Relaxed structures: C

A uniaxial stress strained pure C along [11-20]. Positive strain is tensile. The atoms and the rest of the lattice relaxed, so that the only stress is the imposed one.

C (R-3m), -2% uniaxial strain along [11-20], relaxed in r2SCAN+rVV10 (our DFT code):
{"group": "C2/m", "cell": {"a": 4.268, "b": 2.406, "c": 3.625, "beta": 113.0}, "sites": [["C", "4i", 0.166, 0, 0.5]]}

C (R-3m), -2% uniaxial strain along [11-20], relaxed in rVV10 (our DFT code):
{"group": "C2/m", "cell": {"a": 4.294, "b": 2.421, "c": 3.66, "beta": 112.95}, "sites": [["C", "4i", 0.166, 0, 0.4999]]}

C (R-3m), -2% uniaxial strain along [11-20], relaxed in LDA (VASP):
{"group": "C2/m", "cell": {"a": 4.257, "b": 2.399, "c": 3.587, "beta": 113.14}, "sites": [["C", "4i", 0.1659, 0, 0.4998]]}

C (R-3m), -2% uniaxial strain along [11-20], relaxed in SCAN+rVV10 (VASP):
{"group": "C2/m", "cell": {"a": 4.263, "b": 2.404, "c": 3.64, "beta": 113.68}, "sites": [["C", "4i", 0.166, 0, 0.4997]]}

C (R-3m), -1% uniaxial strain along [11-20], relaxed in r2SCAN+rVV10 (our DFT code):
{"group": "C2/m", "cell": {"a": 4.26, "b": 2.431, "c": 3.628, "beta": 112.99}, "sites": [["C", "4i", 0.1664, 0, 0.5]]}

C (R-3m), -1% uniaxial strain along [11-20], relaxed in rVV10 (our DFT code):
{"group": "C2/m", "cell": {"a": 4.286, "b": 2.445, "c": 3.662, "beta": 112.93}, "sites": [["C", "4i", 0.1663, 0, 0.4999]]}

C (R-3m), -1% uniaxial strain along [11-20], relaxed in LDA (VASP):
{"group": "C2/m", "cell": {"a": 4.249, "b": 2.424, "c": 3.59, "beta": 113.15}, "sites": [["C", "4i", 0.1663, 0, 0.4998]]}

C (R-3m), -1% uniaxial strain along [11-20], relaxed in SCAN+rVV10 (VASP):
{"group": "C2/m", "cell": {"a": 4.256, "b": 2.428, "c": 3.644, "beta": 113.69}, "sites": [["C", "4i", 0.1663, 0, 0.4997]]}

C (R-3m), +1% uniaxial strain along [11-20], relaxed in rVV10 (our DFT code):
{"group": "C2/m", "cell": {"a": 4.271, "b": 2.495, "c": 3.667, "beta": 112.88}, "sites": [["C", "4i", 0.1669, 0, 0.4999]]}

C (R-3m), +1% uniaxial strain along [11-20], relaxed in LDA (VASP):
{"group": "C2/m", "cell": {"a": 4.233, "b": 2.473, "c": 3.596, "beta": 113.17}, "sites": [["C", "4i", 0.1669, 0, 0.4998]]}

C (R-3m), +1% uniaxial strain along [11-20], relaxed in SCAN+rVV10 (VASP):
{"group": "C2/m", "cell": {"a": 4.242, "b": 2.477, "c": 3.646, "beta": 113.51}, "sites": [["C", "4i", 0.1669, 0, 0.4997]]}

C (R-3m), +2% uniaxial strain along [11-20], relaxed in r2SCAN+rVV10 (our DFT code):
{"group": "C2/m", "cell": {"a": 4.239, "b": 2.504, "c": 3.638, "beta": 112.97}, "sites": [["C", "4i", 0.1672, 0, 0.5001]]}

C (R-3m), +2% uniaxial strain along [11-20], relaxed in rVV10 (our DFT code):
{"group": "C2/m", "cell": {"a": 4.264, "b": 2.52, "c": 3.67, "beta": 112.9}, "sites": [["C", "4i", 0.1671, 0, 0.4999]]}

C (R-3m), +2% uniaxial strain along [11-20], relaxed in LDA (VASP):
{"group": "C2/m", "cell": {"a": 4.225, "b": 2.497, "c": 3.599, "beta": 113.17}, "sites": [["C", "4i", 0.1672, 0, 0.4998]]}

C (R-3m), +2% uniaxial strain along [11-20], relaxed in SCAN+rVV10 (VASP):
{"group": "C2/m", "cell": {"a": 4.235, "b": 2.502, "c": 3.642, "beta": 113.21}, "sites": [["C", "4i", 0.1671, 0, 0.4997]]}

C (R-3m), +2% uniaxial strain along [11-20], other dimensions held, relaxed in r2SCAN+rVV10 (our DFT code):
{"group": "C2/m", "cell": {"a": 4.253, "b": 2.504, "c": 3.631, "beta": 112.98}, "sites": [["C", "4i", 0.1671, 0, 0.4999]]}

C (R-3m), +2% uniaxial strain along [11-20], other dimensions held, relaxed in rVV10 (our DFT code):
{"group": "C2/m", "cell": {"a": 4.278, "b": 2.52, "c": 3.665, "beta": 112.9}, "sites": [["C", "4i", 0.167, 0, 0.4999]]}

C (R-3m), +2% uniaxial strain along [11-20], other dimensions held, relaxed in LDA (VASP):
{"group": "C2/m", "cell": {"a": 4.241, "b": 2.497, "c": 3.594, "beta": 113.16}, "sites": [["C", "4i", 0.1671, 0, 0.4998]]}

C (R-3m), +2% uniaxial strain along [11-20], other dimensions held, relaxed in SCAN+rVV10 (VASP):
{"group": "C2/m", "cell": {"a": 4.249, "b": 2.502, "c": 3.628, "beta": 112.97}, "sites": [["C", "4i", 0.167, 0, 0.4997]]}
